Orthorhombic Ir2RhCu from first principles

Ir2RhCu was built from Ir2RhPt (Pmm2) by replacing Pt by Cu.

Structure relaxed by r2SCAN in our DFT code. Relaxed separately: PBEsol (our DFT code).

Computing times, on virtual CPUs of a shared AMD EPYC server
Method | k-points | One run
r2SCAN (our DFT code) | 14×10×7 | 86 s on 1 CPU
PBEsol (our DFT code) | 14×10×7 | 56 s on 1 CPU
rMS-RPBEl (VASP) | 14×10×7 | not given
r2SCAN+SOC (our DFT code) | 14×10×7 | 2.7 min on 1 CPU
HSE06 (our DFT code) | 11×8×6 | 74 s on 4 CPUs
One run is the wall time to compute the 4-atom cell from scratch, at fixed geometry with those k-points, plus any analysis of its bands, orbitals and charges, which differs between methods.

The plasma energy is the unscreened one, from the bands' slopes on the Fermi surface, which was sampled on a fine grid of its own, and not on the k-mesh. It is not the plasmon's energy, which is shifted by transitions between bands. Among metals that have been measured, Drude fits to optical data mostly come within 10% of such values for simple and noble metals. They are up to about 40% lower for transition metals and their compounds, and lower still for strongly correlated ones. The mean over directions is a root mean square. Spin-orbit coupling can matter with Ir: in tests on metals with 5d elements, it lowered the plasma energy by 5% typically and 17% at most. The product ρλ of resistivity and mean free path follows from the Fermi surface alone, which was sampled on a fine grid of its own, and not on the k-mesh. It assumes one mean free path λ for all electrons, and gives neither ρ nor λ by itself. The smaller it is, the less resistivity a thin film's or wire's surfaces add. As a guide to real films it is rough: among metals that have been measured, fits to resistivity against thickness match it for some, and are larger for most, at times tenfold. The mean over directions is a harmonic one. Spin-orbit coupling can matter with Ir: in tests on W and Pt, it raised ρλ by 10 to 25%. The resistivity is only the part that phonons cause in a perfect, ordered crystal, by the Boltzmann equation with harmonic phonons and no thermal expansion. In tests, half of 74 compounds measured 1.1 to 2 times r2SCAN's value, or 1.2 to 2.1 times PBEsol's, in part from their defects. A quarter measured more, carbides often several times as much, and a few about a third less than was computed. Spin-orbit coupling is left out, and can matter with Ir: in tests with Ta, W, Re, Ir and Pt, leaving it out put the resistivity 4 to 36% low. The mean over directions is the inverse of the mean conductivity, and is near a polycrystal's value.

{"space_group": "Pmm2 (No. 25)", "abc_angstrom": [2.705, 3.753, 5.322], "angles": [90, 90, 90], "sites": [["Rh", "1a", 0, 0, 0.9885], ["Ir", "1a", 0, 0, 0.4945], ["Ir", "1d", 0.5, 0.5, 0.2483], ["Cu", "1d", 0.5, 0.5, 0.7464]]}

Property | Method and value
Volume per atom (Å³) | r2SCAN gives 13.51, PBEsol gives 13.34
Resistivity from phonons at 300 K (mean over directions), in μΩ cm | r2SCAN gives 13.2, PBEsol gives 12.7
Drude plasma energy (mean over directions), in eV | r2SCAN gives 5.84, PBEsol gives 5.82
Resistivity times mean free path, ρλ (mean over directions), in 10⁻¹⁶ Ω m² | r2SCAN gives 7.08, PBEsol gives 6.80

It has no band gap in r2SCAN, and the states at the Fermi level are mainly Ir d and Rh d. It has none in HSE06 either.

At 0 K, r2SCAN finds no imaginary vibration in a supercell of 160 atoms.